Relaxed structures: Au5Cu

In Au5Cu, every Au atom was replaced by Rh, Ag or Pt. Each began in the structure of Au5Cu, and the atoms and the lattice relaxed within its symmetry.

Au5Cu (P4/mmm), relaxed in r2SCAN (our DFT code):
{"group": "P4/mmm", "cell": {"a": 2.934, "c": 11.53}, "sites": [["Au", "1d", 0.5, 0.5, 0.5], ["Au", "2g", 0, 0, 0.3235], ["Au", "2h", 0.5, 0.5, 0.1451], ["Cu", "1a", 0, 0, 0]]}

Au5Cu (P4/mmm), relaxed in PBEsol (our DFT code):
{"group": "P4/mmm", "cell": {"a": 2.899, "c": 11.474}, "sites": [["Au", "1d", 0.5, 0.5, 0.5], ["Au", "2g", 0, 0, 0.3239], ["Au", "2h", 0.5, 0.5, 0.1463], ["Cu", "1a", 0, 0, 0]]}

Au5Cu (P4/mmm), relaxed in r2SCAN+SOC (our DFT code):
{"group": "P4/mmm", "cell": {"a": 2.915, "c": 11.568}, "sites": [["Au", "1d", 0.5, 0.5, 0.5], ["Au", "2g", 0, 0, 0.3238], ["Au", "2h", 0.5, 0.5, 0.1459], ["Cu", "1a", 0, 0, 0]]}

Au5Cu (P4/mmm), relaxed in MS-PBEl (VASP):
{"group": "P4/mmm", "cell": {"a": 2.906, "c": 11.438}, "sites": [["Au", "1d", 0.5, 0.5, 0.5], ["Au", "2g", 0, 0, 0.3242], ["Au", "2h", 0.5, 0.5, 0.1468], ["Cu", "1a", 0, 0, 0]]}

Rh5Cu (P4/mmm), relaxed in r2SCAN+SOC (our DFT code):
{"group": "P4/mmm", "cell": {"a": 2.691, "c": 11.115}, "sites": [["Cu", "1a", 0, 0, 0], ["Rh", "1d", 0.5, 0.5, 0.5], ["Rh", "2g", 0, 0, 0.3284], ["Rh", "2h", 0.5, 0.5, 0.1617]]}

Rh5Cu (P4/mmm), relaxed in MS-PBEl (VASP):
{"group": "P4/mmm", "cell": {"a": 2.686, "c": 11.095}, "sites": [["Cu", "1a", 0, 0, 0], ["Rh", "1d", 0.5, 0.5, 0.5], ["Rh", "2g", 0, 0, 0.3281], ["Rh", "2h", 0.5, 0.5, 0.1617]]}

Ag5Cu (P4/mmm), relaxed in PBEsol (our DFT code):
{"group": "P4/mmm", "cell": {"a": 2.878, "c": 11.428}, "sites": [["Ag", "1d", 0.5, 0.5, 0.5], ["Ag", "2g", 0, 0, 0.3246], ["Ag", "2h", 0.5, 0.5, 0.1487], ["Cu", "1a", 0, 0, 0]]}

Ag5Cu (P4/mmm), relaxed in r2SCAN+SOC (our DFT code):
{"group": "P4/mmm", "cell": {"a": 2.921, "c": 11.468}, "sites": [["Ag", "1d", 0.5, 0.5, 0.5], ["Ag", "2g", 0, 0, 0.3241], ["Ag", "2h", 0.5, 0.5, 0.1475], ["Cu", "1a", 0, 0, 0]]}

Ag5Cu (P4/mmm), relaxed in MS-PBEl (VASP):
{"group": "P4/mmm", "cell": {"a": 2.911, "c": 11.468}, "sites": [["Ag", "1d", 0.5, 0.5, 0.5], ["Ag", "2g", 0, 0, 0.3242], ["Ag", "2h", 0.5, 0.5, 0.1477], ["Cu", "1a", 0, 0, 0]]}

Pt5Cu (P4/mmm), relaxed in r2SCAN (our DFT code):
{"group": "P4/mmm", "cell": {"a": 2.754, "c": 11.618}, "sites": [["Cu", "1a", 0, 0, 0], ["Pt", "1d", 0.5, 0.5, 0.5], ["Pt", "2g", 0, 0, 0.3276], ["Pt", "2h", 0.5, 0.5, 0.1539]]}

Pt5Cu (P4/mmm), relaxed in PBEsol (our DFT code):
{"group": "P4/mmm", "cell": {"a": 2.742, "c": 11.527}, "sites": [["Cu", "1a", 0, 0, 0], ["Pt", "1d", 0.5, 0.5, 0.5], ["Pt", "2g", 0, 0, 0.3275], ["Pt", "2h", 0.5, 0.5, 0.1543]]}

Pt5Cu (P4/mmm), relaxed in r2SCAN+SOC (our DFT code):
{"group": "P4/mmm", "cell": {"a": 2.758, "c": 11.584}, "sites": [["Cu", "1a", 0, 0, 0], ["Pt", "1d", 0.5, 0.5, 0.5], ["Pt", "2g", 0, 0, 0.3275], ["Pt", "2h", 0.5, 0.5, 0.154]]}

Pt5Cu (P4/mmm), relaxed in MS-PBEl (VASP):
{"group": "P4/mmm", "cell": {"a": 2.734, "c": 11.519}, "sites": [["Cu", "1a", 0, 0, 0], ["Pt", "1d", 0.5, 0.5, 0.5], ["Pt", "2g", 0, 0, 0.3281], ["Pt", "2h", 0.5, 0.5, 0.1555]]}

Pt5Cu (P4/mmm), held on the lattice of Au5Cu, relaxed in r2SCAN (our DFT code):
{"group": "P4/mmm", "cell": {"a": 2.931, "c": 11.549}, "sites": [["Cu", "1a", 0, 0, 0], ["Pt", "1d", 0.5, 0.5, 0.5], ["Pt", "2g", 0, 0, 0.3316], ["Pt", "2h", 0.5, 0.5, 0.1584]]}

Pt5Cu (P4/mmm), held on the lattice of Au5Cu, relaxed in PBEsol (our DFT code):
{"group": "P4/mmm", "cell": {"a": 2.899, "c": 11.474}, "sites": [["Cu", "1a", 0, 0, 0], ["Pt", "1d", 0.5, 0.5, 0.5], ["Pt", "2g", 0, 0, 0.3305], ["Pt", "2h", 0.5, 0.5, 0.1579]]}

Pt5Cu (P4/mmm), held on the lattice of Au5Cu, relaxed in r2SCAN+SOC (our DFT code):
{"group": "P4/mmm", "cell": {"a": 2.914, "c": 11.576}, "sites": [["Cu", "1a", 0, 0, 0], ["Pt", "1d", 0.5, 0.5, 0.5], ["Pt", "2g", 0, 0, 0.3302], ["Pt", "2h", 0.5, 0.5, 0.1577]]}

Pt5Cu (P4/mmm), held on the lattice of Au5Cu, relaxed in MS-PBEl (VASP):
{"group": "P4/mmm", "cell": {"a": 2.905, "c": 11.442}, "sites": [["Cu", "1a", 0, 0, 0], ["Pt", "1d", 0.5, 0.5, 0.5], ["Pt", "2g", 0, 0, 0.3324], ["Pt", "2h", 0.5, 0.5, 0.1609]]}
